Relaxed structures: SnGeS2

In SnGeS2, every S atom was replaced by O, Se or Te. Each began in the structure of SnGeS2, and the atoms and the lattice relaxed within its symmetry.

SnGeO2 (Pmn21), relaxed in rVV10:
{"group": "Pmn2_1", "cell": {"a": 3.294, "b": 9.807, "c": 4.627}, "sites": [["Ge", "2a", 0, 0.3959, 0.7558], ["O", "2a", 0, 0.0461, 0.0539], ["O", "2a", 0, 0.5007, 0.4026], ["Sn", "2a", 0, 0.868, 0.7877]]}

SnGeTe2 (Pmn21), relaxed in rVV10:
{"group": "Pmn2_1", "cell": {"a": 4.397, "b": 12.238, "c": 4.753}, "sites": [["Ge", "2a", 0, 0.3805, 0.6171], ["Sn", "2a", 0, 0.8678, 0.9088], ["Te", "2a", 0, 0.1132, 0.9692], ["Te", "2a", 0, 0.6057, 0.5049]]}

SnGeSe2 (Pmn21), held on the lattice of SnGeS2, relaxed in rVV10:
{"group": "Pmn2_1", "cell": {"a": 3.897, "b": 11.127, "c": 4.443}, "sites": [["Ge", "2a", 0, 0.3734, 0.6213], ["Se", "2a", 0, 0.1082, 0.9677], ["Se", "2a", 0, 0.6023, 0.506], ["Sn", "2a", 0, 0.857, 0.905]]}
